Relaxed structures: HfRh6Al5

One point defect at a time was put into HfRh6Al5: Al vacancy (site 2 of 3); Hf-on-Al antisite (site 2 of 3). The perfect cell has 36 atoms. Its lattice was held, and the atoms relaxed.

HfRh6Al5 (C2/m), relaxed in r2SCAN:
{"group": "C2/m", "cell": {"a": 4.246, "b": 12.735, "c": 6.19, "beta": 90.0}, "sites": [["Al", "2c", 0, 0, 0.5], ["Al", "4g", 0, 0.3297, 0], ["Al", "4h", 0, 0.3344, 0.5], ["Hf", "2a", 0, 0, 0], ["Rh", "4i", 0.0003, 0.5, 0.2606], ["Rh", "8j", 0, 0.1693, 0.2559]]}

HfRh6Al5 (C2/m), relaxed in PBEsol:
{"group": "C2/m", "cell": {"a": 4.22, "b": 12.659, "c": 6.215, "beta": 90.0}, "sites": [["Al", "2c", 0, 0, 0.5], ["Al", "4g", 0, 0.3302, 0], ["Al", "4h", 0, 0.3344, 0.5], ["Hf", "2a", 0, 0, 0], ["Rh", "4i", 0.0002, 0.5, 0.261], ["Rh", "8j", 0, 0.1693, 0.256]]}

A neutral Al vacancy (site 2 of 3) in HfRh6Al5 (C2/m), 36-atom cell, relaxed in r2SCAN:
35
Lattice="4.246 0 -6.1899 -6.3689 -6.3674 0 -6.3689 6.3674 0" pbc="T T T"
Al -4.278 -4.166 -6.183
Al -2.144 -2.159 -6.18
Hf -4.326 -0.069 -6.182
Rh -2.121 -4.223 -4.616
Rh -4.232 -2.157 -4.555
Rh 0.004 -2.155 -4.63
Rh -2.137 0.003 -4.585
Rh 2.141 0.001 -4.62
Rh -4.246 2.152 -4.635
Rh -0.001 2.153 -4.582
Rh -2.138 4.203 -4.592
Rh -6.368 0.027 -4.516
Al -4.25 -4.261 -3.099
Al -6.384 -2.106 -3.107
Al -2.123 -2.109 -3.095
Al -8.492 -0.013 -3.095
Al -4.246 0.022 -3.072
Al 0 0.022 -3.118
Al -6.365 2.106 -3.091
Al -2.123 2.106 -3.095
Al -4.231 4.261 -3.083
Rh -10.616 0.027 -1.674
Rh -6.369 -4.216 -1.555
Rh -8.477 -2.165 -1.598
Rh -4.25 -2.155 -1.56
Rh -6.387 0.001 -1.57
Rh -2.109 0.003 -1.605
Rh -8.493 2.144 -1.574
Rh -4.245 2.153 -1.607
Rh -6.382 4.21 -1.635
Al -4.246 -4.22 0
Hf -12.658 -0.069 -0.007
Hf -4.246 0.03 0
Al -6.337 2.201 -0.007
Al -8.471 4.208 -0.009

A neutral Al vacancy (site 2 of 3) in HfRh6Al5 (C2/m), 36-atom cell, relaxed in PBEsol:
35
Lattice="4.2198 0 -6.2151 -6.3297 -6.3296 0 -6.3297 6.3296 0" pbc="T T T"
Al -4.256 -4.14 -6.208
Al -2.131 -2.143 -6.207
Hf -4.303 -0.071 -6.208
Rh -4.22 2.138 -4.652
Rh -2.109 -4.198 -4.637
Rh -4.208 -2.143 -4.571
Rh 0.004 -2.143 -4.648
Rh -2.125 0.003 -4.604
Rh 2.129 0.002 -4.637
Rh -0.001 2.141 -4.603
Rh -2.123 4.179 -4.608
Rh -6.329 0.025 -4.531
Al -4.222 -4.235 -3.111
Al -6.343 -2.096 -3.12
Al -2.11 -2.099 -3.108
Al -8.44 -0.01 -3.108
Al -4.219 0.022 -3.082
Al 0 0.022 -3.133
Al -6.327 2.095 -3.104
Al -2.11 2.093 -3.108
Al -4.206 4.233 -3.095
Rh -10.55 0.025 -1.684
Rh -6.33 -4.191 -1.563
Rh -8.427 -2.15 -1.607
Rh -4.224 -2.143 -1.567
Rh -6.349 0.002 -1.578
Rh -2.095 0.003 -1.612
Rh -8.44 2.131 -1.579
Rh -4.219 2.141 -1.612
Rh -6.341 4.187 -1.644
Al -4.22 -4.199 0
Hf -12.576 -0.071 -0.007
Hf -4.22 0.029 0
Al -6.293 2.19 -0.007
Al -8.419 4.187 -0.008

A neutral Hf-on-Al antisite (site 2 of 3) in HfRh6Al5 (C2/m), 36-atom cell, relaxed in r2SCAN:
36
Lattice="4.246 0 -6.1899 -6.3689 -6.3674 0 -6.3689 6.3674 0" pbc="T T T"
Al -4.223 -4.227 -6.187
Hf 4.197 0.034 -6.179
Al -4.257 4.212 -6.189
Rh -2.122 -4.203 -4.596
Rh -4.209 -2.155 -4.598
Rh -0.003 -2.151 -4.618
Rh -6.368 0.017 -4.605
Rh -2.11 0.004 -4.571
Rh -4.248 2.164 -4.633
Rh -2.153 4.214 -4.591
Rh 2.111 0.011 -4.546
Rh 0.002 2.106 -4.51
Al -4.236 -4.248 -3.076
Al -6.349 -2.099 -3.089
Al -2.123 -2.101 -3.095
Al -8.492 0.006 -3.095
Al -4.246 -0.028 -3.126
Al 0 -0.028 -3.064
Al -6.379 2.119 -3.114
Al -2.123 2.109 -3.095
Al -4.266 4.268 -3.101
Rh -4.248 2.106 -1.68
Rh -6.367 -4.203 -1.557
Rh -8.461 -2.153 -1.599
Rh -4.242 -2.151 -1.572
Rh -10.615 0.017 -1.585
Rh -6.357 0.011 -1.644
Rh -2.136 0.004 -1.618
Rh -8.493 2.165 -1.594
Rh -6.406 4.212 -1.592
Al -4.246 -4.198 0
Al -6.358 -2.156 -0.001
Hf -8.443 0.034 -0.01
Hf -4.246 0.015 0
Al -6.392 2.141 -0.002
Hf -4.246 4.133 0

A neutral Hf-on-Al antisite (site 2 of 3) in HfRh6Al5 (C2/m), 36-atom cell, relaxed in PBEsol:
36
Lattice="4.2198 0 -6.2151 -6.3297 -6.3296 0 -6.3297 6.3296 0" pbc="T T T"
Al -4.202 -4.206 -6.213
Hf 4.169 0.034 -6.204
Al -4.231 4.193 -6.212
Rh -2.11 -4.177 -4.616
Rh -4.183 -2.143 -4.618
Rh -0.003 -2.139 -4.635
Rh -6.329 0.017 -4.626
Rh -2.095 0.003 -4.587
Rh 2.098 0.011 -4.558
Rh -4.22 2.153 -4.648
Rh -2.14 4.19 -4.606
Rh 0.003 2.092 -4.527
Al -4.209 -4.222 -3.086
Al -6.309 -2.088 -3.11
Al -2.11 -2.089 -3.108
Al -8.44 0.007 -3.108
Al -4.219 -0.029 -3.142
Al -0.001 -0.029 -3.073
Al -6.34 2.108 -3.129
Al -2.11 2.096 -3.108
Al -4.24 4.242 -3.105
Rh -6.317 0.011 -1.657
Rh -4.223 2.092 -1.688
Rh -6.329 -4.177 -1.567
Rh -8.409 -2.14 -1.609
Rh -4.217 -2.139 -1.581
Rh -10.55 0.017 -1.589
Rh -2.125 0.003 -1.628
Rh -8.439 2.153 -1.599
Rh -6.367 4.187 -1.597
Al -4.22 -4.177 0
Al -6.319 -2.137 -0.003
Hf -8.389 0.034 -0.011
Hf -4.22 0.013 0
Al -6.348 2.124 -0.002
Hf -4.22 4.109 0
